Relaxed structures: FePd3

In FePd3, one Pd atom in 24 was replaced by Zr or Rh. All runs used one cell of 32 atoms, in which the atoms and the lattice relaxed.

FePd3 (Pm-3m), spin-polarized, relaxed in HSE03:
{"group": "Pm-3m", "cell": {"a": 3.873}, "sites": [["Fe", "1a", 0, 0, 0], ["Pd", "3c", 0, 0.5, 0.5]]}

Zr substituting for Pd in FePd3 (Pm-3m), 1 in 24, spin-polarized, relaxed in PBEsol:
{"group": "P4/mmm", "cell": {"a": 7.707, "c": 7.632}, "sites": [["Fe", "4j", 0.2597, 0.2597, 0], ["Fe", "4k", 0.2495, 0.2495, 0.5], ["Pd", "1b", 0, 0, 0.5], ["Pd", "1c", 0.5, 0.5, 0], ["Pd", "1d", 0.5, 0.5, 0.5], ["Pd", "2e", 0, 0.5, 0.5], ["Pd", "2f", 0, 0.5, 0], ["Pd", "8s", 0, 0.2518, 0.2473], ["Pd", "8t", 0.2499, 0.5, 0.2519], ["Zr", "1a", 0, 0, 0]]}

Zr substituting for Pd in FePd3 (Pm-3m), 1 in 24, spin-polarized, relaxed in r2SCAN:
{"group": "P4/mmm", "cell": {"a": 7.781, "c": 7.711}, "sites": [["Fe", "4j", 0.2628, 0.2628, 0], ["Fe", "4k", 0.2497, 0.2497, 0.5], ["Pd", "1b", 0, 0, 0.5], ["Pd", "1c", 0.5, 0.5, 0], ["Pd", "1d", 0.5, 0.5, 0.5], ["Pd", "2e", 0, 0.5, 0.5], ["Pd", "2f", 0, 0.5, 0], ["Pd", "8s", 0, 0.2512, 0.2465], ["Pd", "8t", 0.2496, 0.5, 0.2532], ["Zr", "1a", 0, 0, 0]]}

Zr substituting for Pd in FePd3 (Pm-3m), 1 in 24, spin-polarized, relaxed in HSE06:
{"group": "P4/mmm", "cell": {"a": 7.824, "c": 7.732}, "sites": [["Fe", "4j", 0.2623, 0.2623, 0], ["Fe", "4k", 0.2508, 0.2508, 0.5], ["Pd", "1b", 0, 0, 0.5], ["Pd", "1c", 0.5, 0.5, 0], ["Pd", "1d", 0.5, 0.5, 0.5], ["Pd", "2e", 0, 0.5, 0.5], ["Pd", "2f", 0, 0.5, 0], ["Pd", "8s", 0, 0.2499, 0.2471], ["Pd", "8t", 0.2491, 0.5, 0.2566], ["Zr", "1a", 0, 0, 0]]}

Zr substituting for Pd in FePd3 (Pm-3m), 1 in 24, spin-polarized, relaxed in HSE03:
{"group": "P4/mmm", "cell": {"a": 7.826, "c": 7.739}, "sites": [["Fe", "4j", 0.2623, 0.2623, 0], ["Fe", "4k", 0.2506, 0.2506, 0.5], ["Pd", "1b", 0, 0, 0.5], ["Pd", "1c", 0.5, 0.5, 0], ["Pd", "1d", 0.5, 0.5, 0.5], ["Pd", "2e", 0, 0.5, 0.5], ["Pd", "2f", 0, 0.5, 0], ["Pd", "8s", 0, 0.25, 0.2471], ["Pd", "8t", 0.2492, 0.5, 0.2565], ["Zr", "1a", 0, 0, 0]]}

Rh substituting for Pd in FePd3 (Pm-3m), 1 in 24, spin-polarized, relaxed in PBEsol:
{"group": "P4/mmm", "cell": {"a": 7.637, "c": 7.664}, "sites": [["Fe", "4j", 0.2475, 0.2475, 0], ["Fe", "4k", 0.25, 0.25, 0.5], ["Pd", "1b", 0, 0, 0.5], ["Pd", "1c", 0.5, 0.5, 0], ["Pd", "1d", 0.5, 0.5, 0.5], ["Pd", "2e", 0, 0.5, 0.5], ["Pd", "2f", 0, 0.5, 0], ["Pd", "8s", 0, 0.2495, 0.2492], ["Pd", "8t", 0.25, 0.5, 0.2499], ["Rh", "1a", 0, 0, 0]]}

Rh substituting for Pd in FePd3 (Pm-3m), 1 in 24, spin-polarized, relaxed in r2SCAN:
{"group": "P4/mmm", "cell": {"a": 7.699, "c": 7.746}, "sites": [["Fe", "4j", 0.2471, 0.2471, 0], ["Fe", "4k", 0.25, 0.25, 0.5], ["Pd", "1b", 0, 0, 0.5], ["Pd", "1c", 0.5, 0.5, 0], ["Pd", "1d", 0.5, 0.5, 0.5], ["Pd", "2e", 0, 0.5, 0.5], ["Pd", "2f", 0, 0.5, 0], ["Pd", "8s", 0, 0.2497, 0.2492], ["Pd", "8t", 0.25, 0.5, 0.25], ["Rh", "1a", 0, 0, 0]]}

Rh substituting for Pd in FePd3 (Pm-3m), 1 in 24, spin-polarized, relaxed in HSE06:
{"group": "P4/mmm", "cell": {"a": 7.721, "c": 7.761}, "sites": [["Fe", "4j", 0.2473, 0.2473, 0], ["Fe", "4k", 0.2501, 0.2501, 0.5], ["Pd", "1b", 0, 0, 0.5], ["Pd", "1c", 0.5, 0.5, 0], ["Pd", "1d", 0.5, 0.5, 0.5], ["Pd", "2e", 0, 0.5, 0.5], ["Pd", "2f", 0, 0.5, 0], ["Pd", "8s", 0, 0.2498, 0.2488], ["Pd", "8t", 0.2499, 0.5, 0.2501], ["Rh", "1a", 0, 0, 0]]}

Rh substituting for Pd in FePd3 (Pm-3m), 1 in 24, spin-polarized, relaxed in HSE03:
{"group": "P4/mmm", "cell": {"a": 7.726, "c": 7.766}, "sites": [["Fe", "4j", 0.2472, 0.2472, 0], ["Fe", "4k", 0.2501, 0.2501, 0.5], ["Pd", "1b", 0, 0, 0.5], ["Pd", "1c", 0.5, 0.5, 0], ["Pd", "1d", 0.5, 0.5, 0.5], ["Pd", "2e", 0, 0.5, 0.5], ["Pd", "2f", 0, 0.5, 0], ["Pd", "8s", 0, 0.2498, 0.2488], ["Pd", "8t", 0.2499, 0.5, 0.2501], ["Rh", "1a", 0, 0, 0]]}
